Relaxed structures: SnSi4Ge5

One point defect at a time was put into SnSi4Ge5: Sn-on-Si antisite (site 1 of 2); Si interstitial. The perfect cell has 30 atoms. Its lattice was held, and the atoms relaxed.

A neutral Sn-on-Si antisite (site 1 of 2) in SnSi4Ge5 (I-4m2), 30-atom cell, relaxed in PBEsol (VASP):
30
Lattice="3.994 3.994 0 7.988 -3.994 0 1.997 1.997 -14.1286" pbc="T T T"
Sn 8.027 -0.03 -14.101
Sn 11.943 0.03 -14.101
Sn 7.988 3.994 -14.05
Ge 4.009 2.021 -12.471
Ge 7.973 1.973 -12.471
Ge 11.982 1.997 -12.445
Si 2.007 1.989 -11.137
Si 5.991 1.997 -11.135
Si 9.975 2.005 -11.137
Ge 5.979 0.008 -9.787
Ge 9.985 0 -9.791
Ge 6.003 3.986 -9.787
Si 3.994 0 -8.437
Si 7.981 0.01 -8.444
Si 4.001 3.984 -8.444
Ge 7.988 -1.997 -7.114
Ge 3.981 1.985 -7.085
Ge 8.001 2.009 -7.085
Si 5.991 1.997 -5.764
Si 9.961 -1.982 -5.74
Si 10.009 1.982 -5.74
Ge 6.11 0.002 -4.438
Ge 5.872 3.992 -4.438
Ge 9.985 0 -4.35
Si 8.013 -0.024 -2.992
Si 11.957 0.024 -2.992
Sn 3.994 0 -2.945
Ge 7.988 -1.997 -1.662
Ge 7.985 1.839 -1.521
Ge 3.997 2.155 -1.521

A neutral Si interstitial in SnSi4Ge5 (I-4m2), 30-atom cell, relaxed in PBEsol (VASP):
{"group": "F222", "cell": {"a": 5.648, "b": 16.945, "c": 28.257}, "sites": [["Ge", "4b", 0, 0, 0.5], ["Ge", "8f", 0, 0.1683, 0], ["Ge", "8g", 0, 0, 0.093], ["Ge", "8g", 0, 0, 0.3097], ["Ge", "16k", 0.0057, 0.1675, 0.4042], ["Ge", "16k", 0.014, 0.1605, 0.8115], ["Si", "4c", 0.25, 0.25, 0.25], ["Si", "8h", 0.25, 0.25, 0.1466], ["Si", "8h", 0.25, 0.25, 0.5487], ["Si", "16k", 0.2395, 0.0791, 0.6402], ["Si", "16k", 0.249, 0.0847, 0.0469], ["Sn", "4d", 0.25, 0.25, 0.75], ["Sn", "8i", 0.25, 0.0809, 0.25]]}
